Relaxed structures: CdZn3S3Te

In CdZn3S3Te, one S atom in 12 (site 3 of 3) was replaced by N, P or Bi. All runs used one cell of 32 atoms, in which the atoms and the lattice relaxed.

CdZn3S3Te (Cm), relaxed in r2SCAN:
{"group": "Cm", "cell": {"a": 14.989, "b": 3.987, "c": 6.951, "beta": 117.33}, "sites": [["Cd", "2a", 0.0189, 0, 0.6635], ["S", "2a", 0.1781, 0.5, 0.3455], ["S", "2a", 0.2053, 0, 0.8792], ["S", "2a", 0.4351, 0.5, 0.2567], ["Te", "2a", 0.4261, 0, 0.7675], ["Zn", "2a", 0.2324, 0, 0.5611], ["Zn", "2a", 0.255, 0.5, 0.0953], ["Zn", "2a", 0.499, 0, 0.1813]]}

CdZn3S3Te (Cm), relaxed in r2SCAN+D3(BJ):
{"group": "Cm", "cell": {"a": 14.911, "b": 3.964, "c": 6.9, "beta": 117.25}, "sites": [["Cd", "2a", 0.0199, 0, 0.664], ["S", "2a", 0.1777, 0.5, 0.3451], ["S", "2a", 0.206, 0, 0.8806], ["S", "2a", 0.4349, 0.5, 0.2562], ["Te", "2a", 0.4257, 0, 0.7658], ["Zn", "2a", 0.232, 0, 0.5607], ["Zn", "2a", 0.2551, 0.5, 0.097], ["Zn", "2a", 0.4987, 0, 0.1805]]}

N substituting for S (site 3 of 3) in CdZn3S3Te (Cm), 1 in 12, relaxed in r2SCAN:
32
Lattice="0 7.6617 0 3.2365 3.8309 -6.2064 -11.718 -3.8309 -6.2725" pbc="T T T"
Zn -9.042 1.915 -11.336
Zn -8.712 5.746 -11.206
S -6.926 1.915 -10.324
N -6.942 5.746 -10.341
Zn -6.797 4.104 -9.27
Zn -6.797 7.389 -9.27
Cd -10.23 0.022 -8.392
Cd -10.23 3.809 -8.392
Cd -2.892 1.915 -8.33
Cd -2.826 5.746 -8.288
Te -4.718 3.849 -7.658
Te -4.718 7.644 -7.658
S -8.238 0.042 -6.971
S -8.238 3.789 -6.971
S -0.729 5.746 -6.986
S -0.784 9.577 -7.026
Zn -8.318 -1.915 -5.705
Zn -0.678 3.814 -5.615
Zn -0.678 7.679 -5.615
Zn -8.67 1.915 -5.478
Zn -4.898 0.027 -5.07
Zn -4.898 3.804 -5.07
S -6.144 1.915 -4.566
S 1.49 3.786 -4.607
S -6.1 5.746 -4.605
S 1.49 7.707 -4.607
S -2.676 3.832 -4.132
S -2.676 7.661 -4.132
Zn -2.568 1.915 -2.762
Zn -2.566 5.746 -2.75
Te -0.351 1.915 -1.436
Te -0.362 5.746 -1.366

N substituting for S (site 3 of 3) in CdZn3S3Te (Cm), 1 in 12, relaxed in PBEsol:
32
Lattice="0 7.5939 0 3.1973 3.7969 -6.1529 -11.6198 -3.7969 -6.2413" pbc="T T T"
Zn -8.974 1.898 -11.256
Zn -8.649 5.695 -11.126
S -6.871 1.898 -10.254
N -6.889 5.695 -10.267
Zn -6.774 -0.267 -9.185
Zn -6.774 4.063 -9.185
Cd -10.143 0.03 -8.343
Cd -2.871 1.898 -8.271
Cd -10.143 3.767 -8.343
Cd -2.805 5.695 -8.226
Te -4.689 3.814 -7.606
Te -4.689 7.576 -7.606
S -0.783 9.492 -6.975
S -8.148 0.046 -6.95
S -8.148 3.751 -6.95
S -0.725 5.695 -6.934
Zn -8.252 -1.898 -5.68
Zn -0.688 3.779 -5.57
Zn -0.688 7.612 -5.57
Zn -8.57 1.898 -5.431
Zn -4.862 0.027 -5.038
Zn -4.862 3.77 -5.038
S 1.465 3.748 -4.571
S -6.064 5.695 -4.582
S 1.465 7.643 -4.571
S -6.121 1.898 -4.543
S -2.661 3.796 -4.111
S -2.661 7.595 -4.111
Zn -2.545 1.898 -2.746
Zn -2.548 5.695 -2.739
Te -0.344 1.898 -1.423
Te -0.369 5.695 -1.349

N substituting for S (site 3 of 3) in CdZn3S3Te (Cm), 1 in 12, relaxed in r2SCAN+D3(BJ):
32
Lattice="0 7.6161 0 3.2047 3.8081 -6.1552 -11.667 -3.8081 -6.2542" pbc="T T T"
Zn -9.015 1.904 -11.282
Zn -8.685 5.712 -11.149
S -6.915 1.904 -10.262
N -6.928 5.712 -10.275
Zn -6.809 -0.27 -9.192
Zn -6.809 4.078 -9.192
Cd -10.181 0.027 -8.358
Cd -10.181 3.781 -8.358
Cd -2.875 1.904 -8.277
Cd -2.816 5.712 -8.232
Te -4.706 3.823 -7.626
Te -4.706 7.602 -7.626
S -0.788 9.52 -6.971
S -8.193 0.042 -6.95
S -8.193 3.766 -6.95
S -0.735 5.712 -6.931
Zn -8.285 -1.904 -5.676
Zn -0.693 3.791 -5.565
Zn -0.693 7.633 -5.565
Zn -8.61 1.904 -5.434
Zn -4.885 0.027 -5.056
Zn -4.885 3.781 -5.056
S -6.139 1.904 -4.554
S 1.468 3.761 -4.58
S -6.084 5.712 -4.593
S 1.468 7.663 -4.58
S -2.68 3.808 -4.113
S -2.68 7.616 -4.113
Zn -2.561 1.904 -2.747
Zn -2.559 5.712 -2.739
Te -0.347 1.904 -1.438
Te -0.366 5.712 -1.363

N substituting for S (site 3 of 3) in CdZn3S3Te (Cm), 1 in 12, relaxed in HSE06:
32
Lattice="0 7.6907 0 3.2637 3.8453 -6.2459 -11.7654 -3.8453 -6.2859" pbc="T T T"
Zn -9.062 1.923 -11.36
Zn -8.73 5.768 -11.237
S -6.922 1.923 -10.374
N -6.945 5.768 -10.39
Zn -6.801 4.122 -9.314
Zn -6.801 7.414 -9.314
Cd -10.293 0.019 -8.413
Cd -2.917 1.923 -8.373
Cd -10.293 3.826 -8.413
Cd -2.841 5.768 -8.328
Te -4.726 3.867 -7.677
Te -4.726 7.669 -7.677
S -0.787 9.613 -7.082
S -8.275 0.042 -7.019
S -8.275 3.803 -7.019
S -0.727 5.768 -7.041
Zn -8.347 -1.923 -5.741
Zn -0.665 3.828 -5.66
Zn -0.665 7.708 -5.66
Zn -8.719 1.923 -5.515
Zn -4.907 0.027 -5.076
Zn -4.907 3.818 -5.076
S -6.157 1.923 -4.566
S 1.507 3.799 -4.618
S -6.119 5.768 -4.609
S 1.507 7.737 -4.618
S -2.665 3.847 -4.152
S -2.665 7.689 -4.152
Zn -2.573 1.923 -2.777
Zn -2.574 5.768 -2.763
Te -0.356 1.923 -1.423
Te -0.367 5.768 -1.357

P substituting for S (site 3 of 3) in CdZn3S3Te (Cm), 1 in 12, spin-polarized, relaxed in r2SCAN:
32
Lattice="0 7.7711 0 3.2539 3.8856 -6.236 -11.8412 -3.8856 -6.3344" pbc="T T T"
Zn -9.165 1.943 -11.398
Zn -9.112 5.828 -11.387
S -7.015 1.943 -10.392
P -7.021 5.828 -10.406
Zn -6.937 -0.061 -9.086
Zn -6.937 3.947 -9.086
Cd -10.384 0.011 -8.462
Cd -10.384 3.874 -8.462
Cd -2.85 1.943 -8.417
Cd -2.919 5.828 -8.402
Te -4.69 3.852 -7.695
Te -4.69 7.805 -7.695
S -8.328 0.015 -7.084
S -8.328 3.871 -7.084
S -0.809 5.828 -7.071
S -0.777 9.714 -7.058
Zn -8.363 -1.943 -5.744
Zn -0.744 3.894 -5.678
Zn -0.744 7.763 -5.678
Zn -8.445 1.943 -5.645
Zn -4.889 0.013 -5.12
Zn -4.889 3.872 -5.12
S -6.13 1.943 -4.657
S -6.131 5.828 -4.679
S 1.395 3.888 -4.638
S 1.395 7.768 -4.638
S -2.709 3.881 -4.138
S -2.709 7.775 -4.138
Zn -2.596 1.943 -2.765
Zn -2.583 5.828 -2.789
Te -0.363 1.943 -1.421
Te -0.388 5.828 -1.429

P substituting for S (site 3 of 3) in CdZn3S3Te (Cm), 1 in 12, spin-polarized, relaxed in PBEsol:
32
Lattice="0 7.7001 0 3.2273 3.8501 -6.1928 -11.7431 -3.8501 -6.2899" pbc="T T T"
Zn -9.088 1.925 -11.311
Zn -9.047 5.775 -11.3
S -6.949 1.925 -10.326
P -6.958 5.775 -10.343
Zn -6.883 -0.057 -9.025
Zn -6.883 3.907 -9.025
Cd -10.296 0.014 -8.397
Cd -2.813 1.925 -8.36
Cd -10.296 3.836 -8.397
Cd -2.899 5.775 -8.339
Te -4.657 3.808 -7.642
Te -4.657 7.742 -7.642
S -8.248 0.016 -7.038
S -8.248 3.834 -7.038
S -0.8 5.775 -7.027
S -0.758 9.625 -7.011
Zn -8.297 -1.925 -5.702
Zn -8.361 1.925 -5.609
Zn -0.746 3.86 -5.637
Zn -0.746 7.69 -5.637
Zn -4.847 0.014 -5.083
Zn -4.847 3.837 -5.083
S -6.088 1.925 -4.622
S 1.379 3.853 -4.598
S -6.084 5.775 -4.648
S 1.379 7.697 -4.598
S -2.683 3.845 -4.118
S -2.683 7.705 -4.118
Zn -2.561 5.775 -2.776
Zn -2.576 1.925 -2.749
Te -0.363 1.925 -1.405
Te -0.389 5.775 -1.41

P substituting for S (site 3 of 3) in CdZn3S3Te (Cm), 1 in 12, spin-polarized, relaxed in r2SCAN+D3(BJ):
32
Lattice="0 7.7194 0 3.2296 3.8597 -6.1966 -11.7833 -3.8597 -6.3103" pbc="T T T"
Zn -9.128 1.93 -11.346
Zn -9.081 5.79 -11.335
P -7 5.79 -10.357
S -6.991 1.93 -10.34
Zn -6.912 -0.06 -9.039
Zn -6.912 3.92 -9.039
Cd -10.322 0.012 -8.422
Cd -2.829 1.93 -8.372
Cd -10.322 3.847 -8.422
Cd -2.902 5.79 -8.354
Te -4.674 3.824 -7.664
Te -4.674 7.755 -7.664
S -8.282 0.016 -7.043
S -8.282 3.844 -7.043
S -0.807 5.79 -7.027
S -0.773 9.649 -7.013
Zn -8.328 -1.93 -5.707
Zn -8.399 1.93 -5.611
Zn -0.754 3.868 -5.637
Zn -0.754 7.711 -5.637
Zn -4.87 0.013 -5.102
Zn -4.87 3.847 -5.102
S -6.108 5.79 -4.662
S -6.107 1.93 -4.64
S 1.377 3.862 -4.611
S 1.377 7.717 -4.611
S -2.703 3.855 -4.122
S -2.703 7.724 -4.122
Zn -2.586 1.93 -2.752
Zn -2.574 5.79 -2.776
Te -0.361 1.93 -1.419
Te -0.387 5.79 -1.427

Bi substituting for S (site 3 of 3) in CdZn3S3Te (Cm), 1 in 12, relaxed in r2SCAN:
32
Lattice="0 7.9304 0 3.2862 3.9652 -6.2611 -11.9224 -3.9652 -6.3406" pbc="T T T"
Bi -7.088 5.948 -10.472
S -7.074 1.983 -10.413
Zn -6.935 0.14 -8.928
Zn -6.935 3.825 -8.928
Cd -10.508 0.009 -8.456
Cd -10.508 3.956 -8.456
Cd -2.972 5.948 -8.474
Cd -2.843 1.983 -8.441
Te -4.646 3.918 -7.713
Te -4.646 7.977 -7.713
S -8.404 0.01 -7.077
S -8.404 3.955 -7.077
S -0.849 5.948 -7.125
S -0.767 9.913 -7.072
Zn -8.323 -1.983 -5.751
Zn -8.208 1.983 -5.746
Zn -0.798 3.995 -5.723
Zn -0.798 7.901 -5.723
Zn 2.431 9.913 -5.189
Zn -4.858 -0.011 -5.142
Zn -4.858 3.976 -5.142
Zn 2.643 5.948 -5.1
S -6.049 1.983 -4.707
S 1.325 4.01 -4.655
S -6.124 5.948 -4.699
S 1.325 7.886 -4.655
S -2.719 3.959 -4.128
S -2.719 7.936 -4.128
Zn -2.603 1.983 -2.753
Zn -2.596 5.948 -2.806
Te -0.399 5.948 -1.479
Te -0.352 1.983 -1.416

Bi substituting for S (site 3 of 3) in CdZn3S3Te (Cm), 1 in 12, relaxed in PBEsol:
32
Lattice="0 7.8424 0 3.2648 3.9212 -6.2251 -11.8307 -3.9212 -6.2968" pbc="T T T"
S -7.006 1.961 -10.358
Bi -7.03 5.882 -10.431
Zn -6.884 0.129 -8.878
Zn -6.884 3.792 -8.878
Cd -10.416 0.011 -8.394
Cd -2.795 1.961 -8.389
Cd -10.416 3.911 -8.394
Cd -2.953 5.882 -8.422
Te -4.612 3.863 -7.663
Te -4.612 7.9 -7.663
S -0.839 5.882 -7.091
S -8.33 0.007 -7.034
S -8.33 3.915 -7.034
S -0.736 9.803 -7.029
Zn -8.278 -1.961 -5.697
Zn -8.139 1.961 -5.718
Zn -0.797 3.954 -5.688
Zn -0.797 7.809 -5.688
Zn -4.821 -0.013 -5.107
Zn -4.821 3.934 -5.107
Zn 2.637 5.882 -5.061
Zn 2.396 9.803 -5.147
S -6.006 1.961 -4.671
S -6.081 5.882 -4.663
S 1.312 3.971 -4.614
S 1.312 7.792 -4.614
S -2.692 3.914 -4.111
S -2.692 7.85 -4.111
Zn -2.572 5.882 -2.799
Zn -2.587 1.961 -2.742
Te -0.4 5.882 -1.456
Te -0.354 1.961 -1.402

Bi substituting for S (site 3 of 3) in CdZn3S3Te (Cm), 1 in 12, relaxed in r2SCAN+D3(BJ):
32
Lattice="0 7.8719 0 3.2606 3.936 -6.2227 -11.8678 -3.936 -6.3217" pbc="T T T"
S -7.052 1.968 -10.369
Bi -7.077 5.904 -10.435
Zn -6.912 0.132 -8.889
Zn -6.912 3.804 -8.889
Cd -10.444 0.01 -8.422
Cd -2.821 1.968 -8.398
Cd -10.444 3.926 -8.422
Cd -2.954 5.904 -8.43
Te -4.631 3.888 -7.684
Te -4.631 7.92 -7.684
S -0.846 5.904 -7.084
S -8.362 0.009 -7.039
S -8.362 3.927 -7.039
S -0.763 9.84 -7.028
Zn -8.307 -1.968 -5.708
Zn -8.173 1.968 -5.717
Zn -0.808 3.967 -5.686
Zn -0.808 7.841 -5.686
Zn 2.399 9.84 -5.164
Zn -4.843 -0.014 -5.126
Zn -4.843 3.95 -5.126
Zn 2.624 5.904 -5.071
S -6.025 1.968 -4.691
S -6.107 5.904 -4.683
S 1.306 3.983 -4.627
S 1.306 7.825 -4.627
S -2.714 3.93 -4.115
S -2.714 7.878 -4.115
Zn -2.587 5.904 -2.797
Zn -2.591 1.968 -2.745
Te -0.399 5.904 -1.479
Te -0.35 1.968 -1.415

Bi substituting for S (site 3 of 3) in CdZn3S3Te (Cm), 1 in 12, relaxed in HSE06:
32
Lattice="0 7.9866 0 3.329 3.9933 -6.2999 -11.9565 -3.9933 -6.3163" pbc="T T T"
Bi -7.046 5.99 -10.507
S -7.064 1.997 -10.427
Zn -6.941 0.156 -8.924
Zn -6.941 3.837 -8.924
Cd -2.851 1.997 -8.464
Cd -2.972 5.99 -8.496
Cd -10.579 0.006 -8.433
Cd -10.579 3.987 -8.433
Te -4.635 3.949 -7.725
Te -4.635 8.031 -7.725
S -0.832 5.99 -7.161
S -8.433 0.007 -7.091
S -8.433 3.986 -7.091
S -0.754 9.983 -7.116
Zn -8.3 -1.997 -5.777
Zn -8.204 1.997 -5.756
Zn -0.772 4.02 -5.754
Zn -0.772 7.96 -5.754
Zn 2.458 9.983 -5.205
Zn -4.846 -0.01 -5.14
Zn -4.846 4.003 -5.14
Zn 2.665 5.99 -5.123
S -6.045 1.997 -4.693
S 1.356 4.035 -4.659
S -6.118 5.99 -4.687
S 1.356 7.945 -4.659
S -2.698 3.988 -4.133
S -2.698 7.992 -4.133
Zn -2.587 5.99 -2.803
Zn -2.599 1.997 -2.75
Te -0.39 5.99 -1.461
Te -0.351 1.997 -1.402
